Relaxed structures: HfSnO4

Films of HfSnO4 were cut with (001) or (010) faces. Each has the bulk's composition, and bare surfaces. Indices refer to the conventional cell of the ordered crystal (P2/c). The in-plane lattice was held at the bulk's, and all atoms relaxed.

HfSnO4 (P2/c), relaxed in HSE06:
{"group": "P2/c", "cell": {"a": 4.825, "b": 5.736, "c": 5.233, "beta": 91.13}, "sites": [["Hf", "2f", 0.5, 0.1729, 0.25], ["O", "4g", 0.2256, 0.3917, 0.4251], ["O", "4g", 0.2731, 0.1096, 0.9164], ["Sn", "2e", 0, 0.3341, 0.75]]}

HfSnO4 (P2/c), relaxed in PBEsol:
{"group": "P2/c", "cell": {"a": 4.835, "b": 5.734, "c": 5.229, "beta": 91.16}, "sites": [["Hf", "2f", 0.5, 0.1738, 0.25], ["O", "4g", 0.2281, 0.3926, 0.4251], ["O", "4g", 0.2732, 0.1068, 0.9182], ["Sn", "2e", 0, 0.3323, 0.75]]}

HfSnO4 (P2/c), relaxed in r2SCAN:
{"group": "P2/c", "cell": {"a": 4.829, "b": 5.74, "c": 5.235, "beta": 91.11}, "sites": [["Hf", "2f", 0.5, 0.1733, 0.25], ["O", "4g", 0.2269, 0.3921, 0.4248], ["O", "4g", 0.2726, 0.1087, 0.9173], ["Sn", "2e", 0, 0.3335, 0.75]]}

HfSnO4 (P2/c), relaxed in r2SCAN+D3(BJ):
{"group": "P2/c", "cell": {"a": 4.822, "b": 5.722, "c": 5.222, "beta": 91.17}, "sites": [["Hf", "2f", 0.5, 0.1743, 0.25], ["O", "4g", 0.2274, 0.393, 0.4255], ["O", "4g", 0.2722, 0.1077, 0.9175], ["Sn", "2e", 0, 0.3327, 0.75]]}

The (001) surface of HfSnO4 (P2/c), 10.5 Å film, relaxed in HSE06:
24
Lattice="5.7358 0 0 0 4.8247 0 0 0 22.6728" pbc="T T F"
O 5.321 0.105 6.577
O 2.453 4.656 6.585
Hf 0.94 3.763 7.401
Sn 3.811 0.959 7.475
O 2.21 2.127 8.215
O 5.025 2.495 8.172
O 3.541 0.01 9.243
O 0.685 4.581 9.188
Sn 1.944 1.121 10.015
Hf 4.764 3.413 10.017
O 3.508 2.133 10.948
O 0.64 2.375 10.897
O 2.228 4.777 11.725
O 5.096 4.535 11.776
Sn 3.792 0.964 12.658
Hf 0.972 3.497 12.656
O 2.195 2.075 13.43
O 5.051 2.329 13.485
O 0.711 4.415 14.501
O 3.526 4.783 14.458
Sn 1.925 1.126 15.198
Hf 4.795 3.148 15.272
O 0.415 1.981 16.096
O 3.283 2.254 16.088

The (001) surface of HfSnO4 (P2/c), 10.5 Å film, relaxed in PBEsol:
24
Lattice="5.7338 0 0 0 4.8349 0 0 0 22.6728" pbc="T T F"
O 5.33 0.106 6.563
O 2.449 4.654 6.585
Hf 0.937 3.768 7.407
Sn 3.813 0.959 7.472
O 2.207 2.144 8.209
O 5.037 2.501 8.179
O 0.677 4.586 9.186
O 3.538 0.004 9.251
Sn 1.937 1.128 10.014
Hf 4.76 3.418 10.016
O 3.506 2.148 10.95
O 0.626 2.38 10.909
O 2.228 4.776 11.723
O 5.107 4.545 11.764
Sn 3.797 0.961 12.659
Hf 0.974 3.507 12.656
O 2.196 2.086 13.422
O 5.057 2.339 13.487
O 0.697 4.424 14.494
O 3.527 4.781 14.464
Sn 1.92 1.131 15.201
Hf 4.797 3.157 15.266
O 0.403 1.984 16.11
O 3.285 2.27 16.088

The (001) surface of HfSnO4 (P2/c), 10.5 Å film, relaxed in r2SCAN:
24
Lattice="5.7399 0 0 0 4.8288 0 0 0 22.6728" pbc="T T F"
O 5.331 0.105 6.57
O 2.457 4.647 6.584
Hf 0.94 3.76 7.399
Sn 3.814 0.962 7.468
O 2.206 2.131 8.21
O 5.031 2.493 8.176
O 3.542 0.006 9.243
O 0.684 4.581 9.184
Sn 1.943 1.121 10.014
Hf 4.765 3.417 10.017
O 3.508 2.142 10.947
O 0.634 2.373 10.902
O 2.232 4.774 11.726
O 5.106 4.543 11.771
Sn 3.797 0.966 12.659
Hf 0.975 3.499 12.656
O 2.198 2.081 13.43
O 5.056 2.335 13.488
O 0.709 4.423 14.497
O 3.533 4.785 14.463
Sn 1.926 1.125 15.205
Hf 4.8 3.156 15.274
O 0.409 1.983 16.103
O 3.283 2.269 16.089

The (001) surface of HfSnO4 (P2/c), 10.5 Å film, relaxed in r2SCAN+D3(BJ):
24
Lattice="5.7218 0 0 0 4.8221 0 0 0 22.6728" pbc="T T F"
O 5.319 0.111 6.57
O 2.455 4.638 6.583
Hf 0.938 3.754 7.402
Sn 3.803 0.963 7.47
O 2.199 2.13 8.213
O 5.016 2.491 8.179
O 3.53 0.009 9.244
O 0.68 4.575 9.187
Sn 1.934 1.119 10.016
Hf 4.748 3.414 10.019
O 0.628 2.366 10.905
O 3.493 2.142 10.95
O 2.229 4.765 11.722
O 5.094 4.54 11.768
Sn 3.787 0.965 12.657
Hf 0.974 3.493 12.654
O 2.192 2.075 13.429
O 5.042 2.331 13.486
O 0.706 4.415 14.494
O 3.523 4.777 14.459
Sn 1.918 1.121 15.203
Hf 4.783 3.152 15.271
O 0.403 1.974 16.103
O 3.267 2.269 16.09

The (010) surface of HfSnO4 (P2/c), 11.5 Å film, relaxed in HSE06:
24
Lattice="5.2323 0.0013 0 -0.0968 4.8237 0 0 0 23.2431" pbc="T T F"
O 0.02 2.413 6.525
O 2.929 4.824 6.525
Hf 1.474 3.618 7.144
Sn 4.139 1.207 7.685
O 0.554 0.075 8.225
O 2.492 2.338 8.225
O 3.21 0.118 9.355
O 5.068 2.296 9.355
Sn 1.523 1.206 9.771
Hf 4.091 3.619 10.585
O 2.381 2.526 11.026
O 0.568 4.711 11.026
O 4.997 2.526 12.217
O 3.184 4.712 12.217
Hf 1.474 3.618 12.658
Sn 4.139 1.207 13.472
O 0.594 0.117 13.888
O 2.452 2.295 13.888
O 3.17 0.076 15.019
O 5.108 2.338 15.019
Sn 1.523 1.206 15.558
Hf 4.091 3.619 16.1
O 2.636 2.413 16.718
O 0.313 4.823 16.718

The (010) surface of HfSnO4 (P2/c), 11.5 Å film, relaxed in PBEsol:
24
Lattice="5.229 0 0 -0.098 4.8339 0 0 0 23.2431" pbc="T T F"
O 0.035 2.425 6.516
O 2.91 4.826 6.516
Hf 1.473 3.625 7.179
Sn 4.136 1.208 7.673
O 0.539 0.062 8.255
O 2.504 2.355 8.255
O 3.2 0.104 9.346
O 5.073 2.313 9.346
Sn 1.522 1.208 9.795
Hf 4.087 3.625 10.571
O 2.393 2.53 11.052
O 0.552 4.72 11.052
O 5.008 2.531 12.191
O 3.166 4.72 12.191
Hf 1.473 3.625 12.672
Sn 4.136 1.208 13.448
O 0.585 0.104 13.897
O 2.458 2.313 13.897
O 3.154 0.062 14.988
O 5.118 2.355 14.988
Sn 1.522 1.208 15.57
Hf 4.087 3.625 16.064
O 2.65 2.425 16.727
O 0.295 4.826 16.727

The (010) surface of HfSnO4 (P2/c), 11.5 Å film, relaxed in r2SCAN:
24
Lattice="5.2348 0.0023 0 -0.0959 4.8278 0 0 0 23.2431" pbc="T T F"
O 0.022 2.417 6.517
O 2.929 4.826 6.517
Hf 1.476 3.622 7.143
Sn 4.141 1.209 7.682
O 0.554 0.07 8.23
O 2.493 2.346 8.23
O 3.213 0.114 9.35
O 5.069 2.303 9.35
Sn 1.524 1.208 9.774
Hf 4.093 3.623 10.581
O 2.388 2.526 11.033
O 0.564 4.717 11.033
O 5.005 2.528 12.21
O 3.181 4.718 12.21
Hf 1.476 3.622 12.663
Sn 4.141 1.209 13.469
O 0.596 0.113 13.893
O 2.452 2.302 13.893
O 3.172 0.071 15.013
O 5.111 2.347 15.013
Sn 1.524 1.208 15.561
Hf 4.093 3.623 16.1
O 2.64 2.418 16.726
O 0.312 4.825 16.726

The (010) surface of HfSnO4 (P2/c), 11.5 Å film, relaxed in r2SCAN+D3(BJ):
24
Lattice="5.2217 -0.0003 0 -0.0981 4.8211 0 0 0 23.2431" pbc="T T F"
O 0.023 2.412 6.521
O 2.918 4.819 6.521
Hf 1.47 3.616 7.157
Sn 4.13 1.205 7.687
O 0.548 0.067 8.243
O 2.49 2.344 8.243
O 3.201 0.11 9.35
O 5.059 2.3 9.35
Sn 1.519 1.205 9.783
Hf 4.081 3.616 10.577
O 2.382 2.519 11.04
O 0.558 4.712 11.04
O 4.993 2.519 12.203
O 3.169 4.712 12.203
Hf 1.47 3.616 12.666
Sn 4.13 1.205 13.46
O 0.59 0.111 13.893
O 2.448 2.3 13.893
O 3.159 0.067 15
O 5.101 2.343 15
Sn 1.519 1.205 15.556
Hf 4.081 3.616 16.087
O 2.634 2.412 16.722
O 0.307 4.819 16.722
